Relaxed structures: Hf3ZrO8

Hydrostatic pressure was applied to Hf3ZrO8. The atoms and the lattice relaxed at each pressure.

Hf3ZrO8 (R-3m), unstable to distortion according to a learned potential, relaxed in PBEsol (VASP):
{"group": "R-3m", "cell": {"a": 3.558, "c": 34.863}, "sites": [["Hf", "3a", 0, 0, 0], ["Hf", "6c", 0, 0, 0.2505], ["O", "6c", 0, 0, 0.0622], ["O", "6c", 0, 0, 0.1881], ["O", "6c", 0, 0, 0.3127], ["O", "6c", 0, 0, 0.4368], ["Zr", "3b", 0, 0, 0.5]]}

Hf3ZrO8 (R-3m), at 5 GPa, relaxed in r2SCAN (VASP):
{"group": "R-3m", "cell": {"a": 3.549, "c": 34.768}, "sites": [["Hf", "3a", 0, 0, 0], ["Hf", "6c", 0, 0, 0.2505], ["O", "6c", 0, 0, 0.0621], ["O", "6c", 0, 0, 0.1882], ["O", "6c", 0, 0, 0.3127], ["O", "6c", 0, 0, 0.4367], ["Zr", "3b", 0, 0, 0.5]]}

Hf3ZrO8 (R-3m), at 5 GPa, relaxed in PBEsol (VASP):
{"group": "R-3m", "cell": {"a": 3.537, "c": 34.654}, "sites": [["Hf", "3a", 0, 0, 0], ["Hf", "6c", 0, 0, 0.2505], ["O", "6c", 0, 0, 0.0622], ["O", "6c", 0, 0, 0.1881], ["O", "6c", 0, 0, 0.3127], ["O", "6c", 0, 0, 0.4368], ["Zr", "3b", 0, 0, 0.5]]}

Hf3ZrO8 (R-3m), at 10 GPa, relaxed in r2SCAN (VASP):
{"group": "R-3m", "cell": {"a": 3.529, "c": 34.578}, "sites": [["Hf", "3a", 0, 0, 0], ["Hf", "6c", 0, 0, 0.2505], ["O", "6c", 0, 0, 0.0622], ["O", "6c", 0, 0, 0.1881], ["O", "6c", 0, 0, 0.3127], ["O", "6c", 0, 0, 0.4367], ["Zr", "3b", 0, 0, 0.5]]}

Hf3ZrO8 (R-3m), at 10 GPa, relaxed in PBEsol (VASP):
{"group": "R-3m", "cell": {"a": 3.517, "c": 34.461}, "sites": [["Hf", "3a", 0, 0, 0], ["Hf", "6c", 0, 0, 0.2504], ["O", "6c", 0, 0, 0.0622], ["O", "6c", 0, 0, 0.1881], ["O", "6c", 0, 0, 0.3127], ["O", "6c", 0, 0, 0.4368], ["Zr", "3b", 0, 0, 0.5]]}

Hf3ZrO8 (R-3m), at 15 GPa, relaxed in r2SCAN (VASP):
{"group": "R-3m", "cell": {"a": 3.511, "c": 34.401}, "sites": [["Hf", "3a", 0, 0, 0], ["Hf", "6c", 0, 0, 0.2505], ["O", "6c", 0, 0, 0.0622], ["O", "6c", 0, 0, 0.1881], ["O", "6c", 0, 0, 0.3127], ["O", "6c", 0, 0, 0.4367], ["Zr", "3b", 0, 0, 0.5]]}

Hf3ZrO8 (R-3m), at 15 GPa, relaxed in PBEsol (VASP):
{"group": "R-3m", "cell": {"a": 3.499, "c": 34.282}, "sites": [["Hf", "3a", 0, 0, 0], ["Hf", "6c", 0, 0, 0.2504], ["O", "6c", 0, 0, 0.0623], ["O", "6c", 0, 0, 0.188], ["O", "6c", 0, 0, 0.3127], ["O", "6c", 0, 0, 0.4369], ["Zr", "3b", 0, 0, 0.5]]}
